Relaxed structures: AlSb2PTe5

The Al and P atoms of AlSb2PTe5 were arranged in different patterns on the sites that they share. All patterns used one cell of 18 atoms with 4 of these sites, and the atoms and the lattice relaxed.

AlSb2PTe5 (P-3m1), P-3m1 order with 0% unlike pairs, relaxed in rev-vdW-DF2 (Quantum ESPRESSO):
{"group": "P-3m1", "cell": {"a": 4.252, "c": 32.778}, "sites": [["Al", "2d", "1/3", "2/3", 0.9494], ["P", "2d", "1/3", "2/3", 0.4549], ["Sb", "2c", 0, 0, 0.1631], ["Sb", "2c", 0, 0, 0.3479], ["Te", "1a", 0, 0, 0], ["Te", "1b", 0, 0, 0.5], ["Te", "2d", "1/3", "2/3", 0.0966], ["Te", "2d", "1/3", "2/3", 0.2936], ["Te", "2d", "1/3", "2/3", 0.5932], ["Te", "2d", "1/3", "2/3", 0.7839]]}
